Relaxed structures from a DFT study of O on N's site in GaN (P63mc)

They can include metastable forms and reference structures, such as a clean host or a free molecule. Learned potentials proposed many of the starting structures, and made any amorphous part.

A periodic cell (Ga36N35O, charge +1), relaxed in r2SCAN:
72
Lattice="9.5516 0 0 4.7758 8.2719 0 0 0 10.3689" pbc="T T T"
N 3.177 1.846 1.947
N 6.377 1.847 1.948
N 4.776 4.595 1.946
N 7.958 4.586 1.947
N 11.146 4.585 1.946
N 6.358 7.355 1.946
N 9.553 7.354 1.949
N 12.748 7.356 1.947
O 9.555 1.839 1.951
Ga 1.652 0.885 2.613
Ga 4.777 0.919 2.59
Ga 7.904 0.885 2.614
Ga 3.192 3.682 2.599
Ga 6.36 3.683 2.6
Ga 9.552 3.745 2.614
Ga 4.776 6.423 2.6
Ga 7.962 6.436 2.589
Ga 11.144 6.435 2.589
N 1.589 0.928 4.539
N 4.783 0.926 4.539
N 7.974 0.928 4.54
N 3.189 3.68 4.546
N 6.375 3.682 4.547
N 9.557 3.67 4.54
N 4.783 6.438 4.547
N 7.966 6.438 4.539
N 11.152 6.438 4.539
Ga 3.193 1.846 5.189
Ga 6.371 1.847 5.19
Ga 9.557 1.842 5.205
Ga 4.781 4.599 5.189
Ga 7.962 4.602 5.19
Ga 11.153 4.602 5.188
Ga 6.374 7.352 5.19
Ga 9.559 7.359 5.181
Ga 12.743 7.353 5.19
N 3.183 1.836 7.138
N 6.372 1.837 7.139
N 4.776 4.595 7.137
N 7.963 4.595 7.139
N 11.141 4.595 7.138
N 6.37 7.355 7.139
N 9.553 7.353 7.132
N 12.737 7.355 7.139
N 9.553 1.838 7.153
Ga 1.598 0.916 7.777
Ga 4.778 0.917 7.769
Ga 7.957 0.916 7.778
Ga 3.185 3.677 7.77
Ga 6.368 3.677 7.771
Ga 9.553 3.681 7.777
Ga 4.777 6.432 7.771
Ga 7.964 6.436 7.77
Ga 11.143 6.435 7.77
N 1.599 0.922 9.747
N 4.782 0.922 9.726
N 7.966 0.922 9.748
N 3.189 3.681 9.724
N 6.373 3.68 9.725
N 9.556 3.681 9.747
N 4.781 6.436 9.725
N 7.966 6.438 9.726
N 11.148 6.438 9.726
Ga 9.558 1.842 10.296
Ga 3.199 1.849 10.359
Ga 6.365 1.847 10.361
Ga 4.781 4.598 10.36
Ga 7.955 4.604 10.359
Ga 11.157 4.603 10.359
Ga 6.371 7.347 10.359
Ga 12.741 7.346 10.36
Ga 9.557 7.357 10.362

A periodic cell (Ga36N35O, charge -1), relaxed in r2SCAN:
72
Lattice="9.5516 0 0 4.7758 8.2719 0 0 0 10.3689" pbc="T T T"
Ga 3.178 1.833 0.025
Ga 6.384 1.837 0.027
Ga 4.775 4.596 0.016
Ga 11.136 4.595 0.027
Ga 9.555 7.357 0.013
Ga 12.742 7.371 0.03
O 10.169 2.183 1.552
N 7.965 4.591 1.941
N 6.371 7.357 1.943
N 3.241 1.825 1.974
N 6.379 1.823 1.966
N 4.785 4.603 1.963
N 11.155 4.645 1.976
N 9.549 7.349 1.961
N 12.729 7.375 1.972
Ga 1.607 0.922 2.583
Ga 4.807 0.911 2.607
Ga 3.181 3.675 2.582
Ga 6.376 3.654 2.591
Ga 9.555 3.665 2.584
Ga 7.962 6.429 2.583
Ga 4.762 6.454 2.593
Ga 11.153 6.459 2.606
Ga 8.072 0.992 2.672
N 1.586 0.921 4.541
N 3.185 3.676 4.542
N 9.553 3.672 4.546
N 7.955 6.429 4.538
N 4.763 0.91 4.561
N 6.358 3.668 4.551
N 4.765 6.43 4.552
N 11.131 6.426 4.561
N 7.894 0.88 4.675
Ga 9.514 1.817 5.147
Ga 3.181 1.841 5.175
Ga 6.338 1.834 5.219
Ga 4.773 4.593 5.185
Ga 7.952 4.589 5.169
Ga 11.146 4.591 5.177
Ga 6.36 7.348 5.168
Ga 9.548 7.35 5.193
Ga 12.717 7.328 5.218
N 3.191 1.841 7.127
N 9.552 1.837 7.124
N 4.77 4.591 7.145
N 7.942 4.597 7.12
N 11.151 4.599 7.129
N 6.362 7.334 7.117
N 9.546 7.348 7.149
N 6.35 1.843 7.173
N 12.732 7.333 7.171
Ga 1.605 0.904 7.722
Ga 9.548 3.692 7.725
Ga 4.767 0.916 7.799
Ga 7.952 0.913 7.756
Ga 3.177 3.672 7.789
Ga 6.36 3.676 7.79
Ga 4.773 6.426 7.79
Ga 7.954 6.428 7.775
Ga 11.138 6.426 7.801
N 1.632 0.889 9.654
N 4.785 0.922 9.744
N 7.978 0.932 9.721
N 3.18 3.675 9.743
N 6.368 3.679 9.74
N 9.547 3.726 9.658
N 4.777 6.435 9.741
N 7.964 6.436 9.727
N 11.15 6.443 9.747
Ga 9.602 1.865 10.183
Ga 7.964 4.598 10.361
Ga 6.372 7.355 10.361

A periodic cell (Ga70N69O, charge +1), relaxed in r2SCAN:
140
Lattice="9.5516 5.5146 -5.1844 3.1839 11.0292 5.1844 11.1435 -2.7573 5.1844" pbc="T T T"
N 7.969 4.602 -3.232
N 11.132 4.601 -3.234
O 9.551 7.353 -3.232
Ga 6.362 3.67 -2.588
Ga 9.551 3.666 -2.583
Ga 7.891 6.395 -2.566
Ga 11.21 6.395 -2.569
N 1.594 0.919 -0.621
N 6.371 3.678 -0.638
N 9.552 3.674 -0.636
N 12.734 3.679 -0.638
N 15.918 3.677 -0.633
N 7.967 6.437 -0.645
N 11.135 6.437 -0.647
N 14.323 6.435 -0.637
N 9.551 9.18 -0.647
N 12.736 9.191 -0.634
N 11.143 11.943 -0.636
Ga 3.196 1.845 -0.004
Ga 6.37 1.838 0.002
Ga 9.551 1.833 0.002
Ga 12.737 1.838 0
Ga 4.78 4.598 0.003
Ga 7.961 4.588 0.006
Ga 11.142 4.589 0.005
Ga 14.325 4.597 0.004
Ga 17.502 4.601 -0.003
Ga 6.362 7.358 0.006
Ga 9.551 7.352 0.014
Ga 12.738 7.357 0.009
Ga 15.916 7.356 0.005
Ga 7.954 10.112 0.005
Ga 11.148 10.11 0.009
Ga 14.331 10.112 0.008
Ga 12.736 12.863 0.005
N 4.772 -0.916 1.957
N 3.173 1.846 1.951
N 6.364 1.84 1.955
N 9.55 1.839 1.958
N 12.735 1.839 1.956
N 15.922 1.84 1.957
N 1.592 4.584 1.951
N 4.774 4.595 1.956
N 7.958 4.597 1.953
N 11.143 4.597 1.953
N 14.328 4.597 1.956
N 17.521 4.602 1.953
N 19.102 7.341 1.951
N 6.368 7.351 1.954
N 9.55 7.352 1.954
N 12.732 7.352 1.956
N 15.919 7.353 1.958
N 7.961 10.109 1.953
N 11.141 10.108 1.956
N 14.326 10.11 1.96
N 17.511 10.108 1.956
N 9.553 12.868 1.957
N 12.735 12.868 1.958
N 15.917 12.869 1.956
Ga 4.781 0.919 2.598
Ga 7.957 0.92 2.593
Ga 11.143 0.925 2.588
Ga 14.327 0.919 2.592
Ga 3.192 3.682 2.605
Ga 6.367 3.677 2.597
Ga 9.55 3.679 2.592
Ga 12.735 3.677 2.593
Ga 15.911 3.676 2.596
Ga 4.776 6.434 2.597
Ga 7.958 6.433 2.597
Ga 11.143 6.433 2.599
Ga 14.324 6.435 2.597
Ga 17.501 6.439 2.602
Ga 20.694 6.512 2.616
Ga 6.369 9.189 2.592
Ga 9.55 9.191 2.599
Ga 12.735 9.191 2.599
Ga 15.918 9.192 2.598
Ga 19.101 9.198 2.595
Ga 7.96 11.947 2.594
Ga 11.143 11.946 2.597
Ga 14.327 11.947 2.598
Ga 17.511 11.949 2.595
Ga 15.923 14.701 2.595
N 7.957 0.92 4.548
N 14.332 0.921 4.547
N 6.368 3.676 4.549
N 9.553 3.677 4.547
N 12.737 3.676 4.548
N 15.923 3.677 4.547
N 4.777 6.433 4.549
N 7.961 6.433 4.547
N 11.143 6.433 4.55
N 14.326 6.433 4.55
N 17.511 6.434 4.549
N 3.184 9.187 4.548
N 6.37 9.191 4.547
N 9.551 9.189 4.55
N 19.105 9.187 4.546
N 7.96 11.948 4.548
N 11.143 11.946 4.55
N 17.514 11.949 4.549
N 9.552 -1.838 4.565
N 11.145 0.92 4.563
N 12.735 9.19 4.552
N 15.92 9.191 4.552
N 14.329 11.947 4.552
N 20.696 11.946 4.551
Ga 11.145 -0.918 5.097
Ga 9.541 1.846 5.178
Ga 12.747 1.845 5.18
Ga 7.959 4.598 5.187
Ga 11.144 4.597 5.188
Ga 14.328 4.598 5.187
Ga 6.369 7.351 5.187
Ga 9.551 7.352 5.191
Ga 12.733 7.353 5.19
Ga 15.915 7.355 5.187
Ga 4.777 10.098 5.178
Ga 7.962 10.11 5.188
Ga 11.143 10.108 5.19
Ga 14.326 10.11 5.189
Ga 17.512 10.111 5.184
Ga 20.695 10.107 5.189
Ga 19.102 12.867 5.188
Ga 22.287 12.856 5.181
N 11.144 4.591 7.141
N 14.326 4.592 7.14
N 9.55 7.353 7.143
N 12.733 7.352 7.145
N 15.919 7.352 7.142
N 11.141 10.109 7.145
N 17.511 10.11 7.141
N 14.326 10.11 7.151
Ga 12.737 3.682 7.782
Ga 11.14 6.432 7.782
Ga 14.326 6.432 7.778
Ga 9.548 9.19 7.782
Ga 12.73 9.188 7.775
Ga 15.924 9.188 7.772

A periodic cell (Ga36N35O, charge +1), relaxed in HSE06:
72
Lattice="9.5516 0 0 4.7758 8.2719 0 0 0 10.3689" pbc="T T T"
N 3.177 1.843 1.948
N 6.377 1.844 1.947
O 9.554 1.839 1.947
N 7.959 4.586 1.948
N 11.146 4.586 1.949
N 6.36 7.356 1.947
N 12.746 7.356 1.948
N 4.776 4.595 1.951
N 9.553 7.353 1.952
Ga 1.66 0.88 2.615
Ga 4.778 0.918 2.594
Ga 7.894 0.88 2.615
Ga 3.192 3.68 2.6
Ga 6.361 3.681 2.599
Ga 9.552 3.755 2.615
Ga 4.777 6.425 2.599
Ga 7.963 6.435 2.594
Ga 11.143 6.435 2.594
N 1.591 0.927 4.536
N 4.782 0.924 4.543
N 7.973 0.927 4.536
N 3.19 3.681 4.546
N 6.373 3.681 4.546
N 9.557 3.673 4.536
N 4.782 6.437 4.546
N 7.965 6.438 4.542
N 11.15 6.438 4.543
Ga 3.193 1.847 5.188
Ga 6.369 1.847 5.188
Ga 9.558 1.843 5.194
Ga 4.781 4.6 5.189
Ga 7.959 4.601 5.188
Ga 11.155 4.601 5.189
Ga 6.372 7.351 5.188
Ga 9.557 7.357 5.186
Ga 12.743 7.351 5.188
N 3.184 1.837 7.138
N 6.37 1.837 7.138
N 9.553 1.839 7.143
N 4.777 4.595 7.137
N 7.962 4.595 7.138
N 11.143 4.595 7.139
N 6.369 7.354 7.138
N 9.553 7.353 7.137
N 12.736 7.354 7.138
Ga 1.597 0.917 7.771
Ga 4.777 0.918 7.774
Ga 7.957 0.917 7.771
Ga 3.187 3.677 7.774
Ga 6.367 3.677 7.773
Ga 9.552 3.682 7.771
Ga 4.777 6.432 7.773
Ga 7.963 6.435 7.774
Ga 11.143 6.436 7.774
N 1.597 0.923 9.743
N 4.782 0.923 9.731
N 7.967 0.924 9.743
N 3.19 3.68 9.729
N 6.373 3.682 9.728
N 9.558 3.681 9.744
N 4.782 6.437 9.728
N 7.967 6.438 9.73
N 11.15 6.438 9.731
Ga 9.558 1.843 10.277
Ga 3.196 1.847 10.358
Ga 6.367 1.848 10.358
Ga 4.781 4.6 10.362
Ga 7.957 4.604 10.358
Ga 11.157 4.603 10.359
Ga 6.373 7.348 10.358
Ga 12.743 7.348 10.358
Ga 9.558 7.357 10.364

A periodic cell (Ga36N35O, net moment 1 μB), relaxed in HSE06:
72
Lattice="9.5516 0 0 4.7758 8.2719 0 0 0 10.3689" pbc="T T T"
N 3.189 1.846 1.945
N 6.382 1.846 1.945
O 9.564 1.844 1.938
N 7.968 4.594 1.945
N 11.154 4.594 1.945
N 6.372 7.358 1.947
N 12.75 7.36 1.947
N 4.785 4.6 1.95
N 9.56 7.356 1.95
Ga 1.656 0.892 2.61
Ga 4.785 0.922 2.59
Ga 7.915 0.893 2.611
Ga 3.196 3.682 2.595
Ga 6.373 3.682 2.595
Ga 9.561 3.743 2.61
Ga 4.785 6.433 2.595
Ga 7.97 6.437 2.591
Ga 11.152 6.437 2.59
N 1.6 0.926 4.54
N 4.787 0.925 4.541
N 7.973 0.926 4.542
N 3.196 3.683 4.544
N 6.378 3.683 4.544
N 9.562 3.68 4.542
N 4.787 6.438 4.544
N 7.971 6.439 4.541
N 11.155 6.439 4.542
Ga 3.2 1.848 5.184
Ga 6.374 1.848 5.186
Ga 9.563 1.845 5.184
Ga 4.787 4.601 5.185
Ga 7.965 4.603 5.186
Ga 11.161 4.603 5.185
Ga 6.378 7.353 5.185
Ga 9.563 7.359 5.183
Ga 12.748 7.353 5.185
N 3.193 1.842 7.134
N 6.373 1.842 7.136
N 9.559 1.841 7.135
N 4.783 4.598 7.135
N 7.965 4.6 7.136
N 11.152 4.6 7.135
N 6.375 7.353 7.134
N 9.559 7.356 7.135
N 12.743 7.354 7.134
Ga 1.605 0.918 7.762
Ga 4.783 0.92 7.773
Ga 7.962 0.918 7.763
Ga 3.193 3.68 7.772
Ga 6.373 3.68 7.773
Ga 9.559 3.685 7.763
Ga 4.783 6.434 7.773
Ga 7.969 6.438 7.774
Ga 11.15 6.438 7.774
N 1.605 0.924 9.727
N 4.787 0.926 9.728
N 7.969 0.925 9.728
N 3.196 3.684 9.726
N 6.378 3.684 9.726
N 9.562 3.686 9.729
N 4.788 6.439 9.727
N 7.971 6.442 9.729
N 11.155 6.441 9.729
Ga 9.564 1.845 10.281
Ga 3.198 1.849 10.358
Ga 6.376 1.849 10.358
Ga 4.787 4.602 10.364
Ga 7.966 4.604 10.359
Ga 11.16 4.604 10.359
Ga 6.378 7.355 10.36
Ga 9.564 7.36 10.364
Ga 12.749 7.355 10.36

A periodic cell (Ga36N35O, charge -1), relaxed in HSE06:
72
Lattice="9.5516 0 0 4.7758 8.2719 0 0 0 10.3689" pbc="T T T"
Ga 3.18 1.835 0.031
Ga 6.386 1.836 0.033
Ga 4.776 4.597 0.021
Ga 11.138 4.596 0.033
Ga 9.557 7.357 0.013
Ga 12.743 7.372 0.036
O 10.241 2.224 1.51
N 7.967 4.588 1.939
N 6.368 7.362 1.94
N 3.246 1.822 1.982
N 6.368 1.822 1.97
N 4.787 4.604 1.968
N 11.155 4.651 1.984
N 9.546 7.348 1.963
N 12.723 7.369 1.975
Ga 1.591 0.935 2.572
Ga 4.807 0.911 2.607
Ga 6.378 3.648 2.59
Ga 9.556 3.645 2.574
Ga 3.182 3.676 2.58
Ga 7.959 6.429 2.579
Ga 4.757 6.459 2.591
Ga 11.154 6.46 2.607
Ga 8.088 1.005 2.679
N 1.586 0.92 4.539
N 3.185 3.677 4.543
N 9.552 3.672 4.544
N 7.951 6.428 4.536
N 4.76 0.909 4.565
N 6.359 3.665 4.552
N 4.762 6.432 4.553
N 11.128 6.425 4.565
N 7.882 0.873 4.695
Ga 9.507 1.813 5.138
Ga 3.177 1.84 5.172
Ga 6.334 1.831 5.225
Ga 4.774 4.594 5.18
Ga 7.95 4.588 5.166
Ga 11.142 4.589 5.173
Ga 6.357 7.348 5.165
Ga 9.543 7.347 5.192
Ga 12.712 7.327 5.224
N 3.189 1.84 7.126
N 9.55 1.835 7.124
N 4.768 4.589 7.143
N 7.94 4.595 7.119
N 11.15 4.596 7.128
N 6.36 7.332 7.117
N 9.546 7.347 7.15
N 6.344 1.842 7.18
N 12.729 7.327 7.177
Ga 1.603 0.904 7.721
Ga 9.546 3.689 7.722
Ga 4.763 0.915 7.801
Ga 7.951 0.912 7.756
Ga 3.177 3.671 7.787
Ga 6.357 3.675 7.791
Ga 4.771 6.423 7.791
Ga 7.953 6.428 7.773
Ga 11.136 6.423 7.802
N 1.639 0.888 9.65
N 4.785 0.922 9.747
N 7.985 0.935 9.726
N 3.181 3.676 9.745
N 6.368 3.679 9.742
N 9.55 3.731 9.653
N 4.778 6.434 9.742
N 7.965 6.436 9.726
N 11.151 6.442 9.749
Ga 9.613 1.872 10.185
Ga 7.964 4.598 10.356
Ga 6.372 7.355 10.356

A periodic cell (Ga36N35O, charge +1), relaxed in DD-RSH-CAM:
72
Lattice="9.5516 0 0 4.7758 8.2719 0 0 0 10.3689" pbc="T T T"
N 3.175 1.842 1.949
N 6.378 1.843 1.948
O 9.554 1.839 1.947
N 7.96 4.585 1.948
N 11.144 4.584 1.95
N 6.36 7.358 1.948
N 12.746 7.358 1.949
N 4.776 4.595 1.951
N 9.553 7.353 1.953
Ga 1.654 0.884 2.612
Ga 4.778 0.918 2.593
Ga 7.9 0.884 2.613
Ga 3.191 3.679 2.6
Ga 6.362 3.68 2.599
Ga 9.552 3.748 2.612
Ga 4.777 6.426 2.599
Ga 7.963 6.435 2.593
Ga 11.144 6.435 2.593
N 1.59 0.927 4.535
N 4.782 0.924 4.543
N 7.974 0.928 4.535
N 3.19 3.681 4.547
N 6.373 3.681 4.546
N 9.558 3.673 4.535
N 4.782 6.438 4.546
N 7.965 6.438 4.543
N 11.15 6.438 4.543
Ga 3.193 1.846 5.187
Ga 6.37 1.847 5.187
Ga 9.558 1.843 5.194
Ga 4.781 4.6 5.188
Ga 7.959 4.601 5.187
Ga 11.155 4.601 5.188
Ga 6.371 7.351 5.187
Ga 9.557 7.357 5.186
Ga 12.743 7.351 5.187
N 3.183 1.837 7.138
N 6.37 1.837 7.138
N 9.553 1.839 7.144
N 4.776 4.595 7.138
N 7.962 4.595 7.138
N 11.143 4.595 7.139
N 6.369 7.354 7.138
N 9.552 7.353 7.138
N 12.736 7.354 7.138
Ga 1.597 0.917 7.771
Ga 4.777 0.918 7.774
Ga 7.957 0.917 7.771
Ga 3.187 3.677 7.774
Ga 6.367 3.677 7.773
Ga 9.552 3.682 7.771
Ga 4.777 6.432 7.773
Ga 7.962 6.435 7.773
Ga 11.143 6.436 7.774
N 1.596 0.923 9.744
N 4.782 0.924 9.732
N 7.968 0.925 9.744
N 3.19 3.68 9.73
N 6.374 3.682 9.729
N 9.558 3.68 9.745
N 4.783 6.438 9.729
N 7.967 6.439 9.731
N 11.15 6.438 9.732
Ga 9.558 1.843 10.283
Ga 3.195 1.847 10.358
Ga 6.368 1.848 10.358
Ga 4.781 4.6 10.362
Ga 7.957 4.603 10.358
Ga 11.157 4.603 10.359
Ga 6.373 7.348 10.358
Ga 12.743 7.349 10.358
Ga 9.558 7.357 10.364

A periodic cell (Ga36N35O, net moment 1 μB), relaxed in DD-RSH-CAM:
72
Lattice="9.5516 0 0 4.7758 8.2719 0 0 0 10.3689" pbc="T T T"
N 3.185 1.847 1.945
N 6.383 1.848 1.944
O 9.562 1.843 1.942
N 4.784 4.599 1.948
N 7.965 4.593 1.944
N 11.152 4.59 1.946
N 6.369 7.358 1.945
N 9.561 7.358 1.949
N 12.753 7.359 1.946
Ga 1.647 0.894 2.608
Ga 4.785 0.924 2.586
Ga 7.92 0.895 2.608
Ga 3.196 3.682 2.595
Ga 6.37 3.682 2.595
Ga 9.557 3.735 2.609
Ga 4.784 6.431 2.595
Ga 7.969 6.438 2.586
Ga 11.152 6.437 2.586
N 1.597 0.927 4.541
N 4.787 0.926 4.537
N 7.975 0.928 4.541
N 3.195 3.682 4.543
N 6.379 3.683 4.543
N 9.561 3.676 4.543
N 4.788 6.439 4.543
N 7.972 6.439 4.537
N 11.155 6.439 4.537
Ga 3.199 1.846 5.186
Ga 6.375 1.848 5.187
Ga 9.562 1.843 5.194
Ga 4.787 4.601 5.185
Ga 7.966 4.604 5.188
Ga 11.159 4.603 5.186
Ga 6.38 7.353 5.186
Ga 9.564 7.359 5.181
Ga 12.748 7.353 5.185
N 3.194 1.842 7.135
N 6.377 1.843 7.136
N 9.561 1.843 7.143
N 4.785 4.599 7.135
N 7.968 4.601 7.137
N 11.153 4.6 7.136
N 6.378 7.356 7.135
N 9.562 7.357 7.132
N 12.745 7.356 7.134
Ga 1.606 0.919 7.767
Ga 4.786 0.92 7.771
Ga 7.963 0.919 7.766
Ga 3.195 3.681 7.771
Ga 6.375 3.681 7.772
Ga 9.561 3.686 7.768
Ga 4.785 6.436 7.77
Ga 7.972 6.439 7.772
Ga 11.152 6.439 7.772
N 1.605 0.924 9.732
N 4.786 0.925 9.725
N 7.968 0.924 9.732
N 3.195 3.683 9.724
N 6.377 3.683 9.725
N 9.562 3.686 9.734
N 4.786 6.438 9.724
N 7.971 6.441 9.726
N 11.153 6.441 9.726
Ga 9.563 1.844 10.294
Ga 3.2 1.849 10.36
Ga 6.373 1.848 10.359
Ga 4.786 4.601 10.364
Ga 7.964 4.604 10.36
Ga 11.161 4.605 10.361
Ga 6.377 7.352 10.359
Ga 9.563 7.36 10.364
Ga 12.748 7.353 10.36

A periodic cell (Ga36N35O, charge -1), relaxed in DD-RSH-CAM:
72
Lattice="9.5516 0 0 4.7758 8.2719 0 0 0 10.3689" pbc="T T T"
Ga 3.179 1.836 0.029
Ga 6.387 1.836 0.028
Ga 4.777 4.597 0.023
Ga 11.139 4.594 0.031
Ga 9.558 7.358 0.012
Ga 12.743 7.373 0.031
O 10.183 2.191 1.54
N 7.97 4.59 1.939
N 6.371 7.363 1.942
N 3.238 1.824 1.98
N 6.37 1.821 1.968
N 4.79 4.605 1.972
N 11.153 4.644 1.981
N 9.548 7.348 1.963
N 12.723 7.37 1.973
Ga 1.593 0.934 2.575
Ga 4.802 0.913 2.605
Ga 9.558 3.649 2.576
Ga 3.182 3.676 2.58
Ga 6.381 3.65 2.591
Ga 7.959 6.429 2.58
Ga 4.76 6.46 2.591
Ga 11.152 6.455 2.605
Ga 8.065 0.99 2.676
N 1.588 0.92 4.539
N 3.187 3.678 4.544
N 9.553 3.674 4.544
N 7.954 6.429 4.536
N 4.763 0.91 4.563
N 6.359 3.666 4.553
N 4.763 6.431 4.553
N 11.131 6.426 4.562
N 7.887 0.876 4.682
Ga 9.51 1.815 5.137
Ga 3.18 1.841 5.173
Ga 6.337 1.831 5.224
Ga 4.776 4.595 5.184
Ga 7.952 4.589 5.167
Ga 11.144 4.59 5.174
Ga 6.359 7.347 5.166
Ga 9.546 7.348 5.194
Ga 12.714 7.329 5.222
N 3.191 1.841 7.127
N 9.553 1.836 7.121
N 4.769 4.59 7.146
N 7.941 4.597 7.12
N 11.152 4.597 7.129
N 6.362 7.332 7.117
N 6.345 1.844 7.178
N 9.547 7.348 7.151
N 12.731 7.327 7.175
Ga 1.605 0.904 7.72
Ga 9.547 3.691 7.721
Ga 4.765 0.915 7.8
Ga 7.952 0.912 7.75
Ga 3.178 3.672 7.789
Ga 6.36 3.677 7.792
Ga 4.773 6.425 7.791
Ga 7.954 6.428 7.774
Ga 11.137 6.424 7.801
N 1.637 0.891 9.651
N 4.785 0.924 9.746
N 7.986 0.936 9.719
N 3.183 3.677 9.745
N 6.368 3.68 9.743
N 9.551 3.728 9.654
N 4.778 6.434 9.743
N 7.966 6.438 9.728
N 11.152 6.442 9.748
Ga 9.611 1.871 10.19
Ga 7.966 4.598 10.357
Ga 6.372 7.357 10.357
